Monoclinic Ca3V2O8 from first principles

The starting structure is Materials Project mp-505741.

Method
VASP relaxed the atoms and the lattice in PBE+U, with PBE PAW potentials (O, Ca_pv, V_pv), a 520 eV cutoff, Gaussian smearing of 0.05 eV, U = 3.25 eV on V d and 5×5×4 k-points along the computed cell's own vectors. r2SCAN was run once at that geometry, with no U, from the same starting spins. The spins are collinear and spin–orbit coupling is left out, so no moment has an orbital part. An atom's moment is the part within a sphere round it, so the atoms' moments needn't add up to the cell's.

Computing times, on virtual CPUs of a shared Intel Xeon server
Method | k-points | Work | Runs | Total CPU time
PBE+U (VASP) | 5×5×4 | 1 cell of 13 atoms, relaxed | 5 | 2 h
r2SCAN (VASP) | 5×5×4 | 1 cell of 13 atoms, fixed geometry | 1 | 25 min
A total includes any relaxation, mostly from another method's geometry, and further runs for band edges, spin states, other properties or references, whose cells and meshes can differ.

The PBE+U formation energy is against the pure elements, each relaxed by the same method but with no U on V. It includes the fitted corrections of Wang et al. (2021) that the Materials Project uses: −0.687 eV for each O and −1.700 eV for each V. In a test on known compounds, such values lay typically 0.05 eV per atom from measured enthalpies, and over 0.18 in one case of ten. It doesn't show whether the crystal is stable against other compounds.

Results
Net spin moment of the 13-atom cell: PBE+U gives 0.00 μB, r2SCAN gives 0.01 μB
Formation energy: PBE+U gives −2.994 eV/atom
Volume: PBE+U gives 13.68 Å³ per atom

In PBE+U the state given has no atom with a moment of 0.1 μB or more, and a gap at the computed k-points. Its spins started with sizes of 3 μB on V. The crystal was first relaxed from a start with parallel spins, and two other patterns of signs were then tried at that geometry. Both ended with much the same moments as the first. An order that wasn't tried may lie lower. The relaxation kept the symmetry of the atoms and their starting spins. Any distortions of under 0.02 Å were then averaged out.

Structure
The crystal is monoclinic (C2/m). Its 13-atom cell in extended XYZ format, in Å:
13
Lattice="5.0968 -2.8019 0.2463 5.0968 2.8019 0.2463 -3.0117 0 6.0829" pbc="T T T"
O 3.058 1.465 4.581
O 6.765 0 0.768
O 1.674 0 1.991
O 3.058 -1.465 4.581
O 4.124 -1.465 1.994
O 4.124 1.465 1.994
O 0.417 0 5.808
O 5.508 0 4.584
Ca 7.218 0 2.97
Ca -0.036 0 3.606
Ca 0 0 0
V 3.833 0 5.147
V 3.349 0 1.428

Spin moments in μB, in the same order of atoms:
PBE+U: 0.00 0.00 0.00 0.00 0.00 0.00 0.00 0.00 0.00 0.00 0.00 0.00 0.00
r2SCAN: 0.00 0.00 0.00 0.00 0.00 0.00 0.00 0.00 0.00 0.00 0.00 0.00 0.00